Computed properties of Fe2Cu4PtNi (Amm2)

Fe2Cu4PtNi was derived from Co6PtNi (P-6m2; itself made from Co3Ni by substitution) by replacing Co by Fe, then replacing 66.7% of the Fe by Cu in an ordered pattern.

Structure relaxed by r2SCAN in the program VASP. Also run on that structure: revTPSS (VASP). Relaxed separately: PBEsol (VASP) and the machine-learned potential PET-OMat-S.

Computing times, on virtual CPUs of a shared AMD EPYC server
Method | k-points | One run
r2SCAN (VASP) | 8×8×9 | not given
r2SCAN (GPAW) | 8×8×9 | 22 min on 8 CPUs
PBEsol (VASP) | 8×8×9 | not given
revTPSS (VASP) | 8×8×9 | not given
PET-OMat-S | n/a | under 1 s on 1 CPU
One run is the wall time to compute the 8-atom cell from scratch, at fixed geometry with those k-points, plus any analysis of its bands, orbitals and charges, which differs between methods.

r2SCAN tends to overstate a metal's moments. The density of states is a broadened average over interpolated bands, and can be 20% or more from the value at the Fermi level itself. The spins were started parallel, and another order may lie lower.

The crystal is orthorhombic, Amm2 (No. 38), with a = 4.239 Å, b = 5.101 Å, c = 9.036 Å. Its sites are Fe 2a (0, 0, 0.173), 2b (1/2, 0, 0.822); Cu 4e (1/2, 0.252, 0.076), 4d (0, 0.255, 0.426); Ni 2a (0, 0, 0.674); Pt 2b (1/2, 0, 0.327).

At 0 K, PET-OMat-S finds no imaginary vibration in a supercell of 64 atoms. Its r2SCAN energy of mixing from Fe6PtNi and Cu6PtNi in the P-6m2 structure is +26 meV/atom.

Property | r2SCAN | PBEsol | PET-OMat-S | revTPSS
Formation energy (eV/atom) | −0.005 | 0.046 | 0.022 | n/a
Spin moment per atom (μB) | 0.92 | 0.83 | n/a | 0.87
Volume per atom (Å³) | 12.21 | 11.88 | 12.40 | n/a
Bulk modulus (GPa) | n/a | n/a | 158 | n/a
Density of states within 0.4 eV of E_F (states/eV per atom) | 0.59 | 0.78 | n/a | 0.67

It has no band gap in r2SCAN.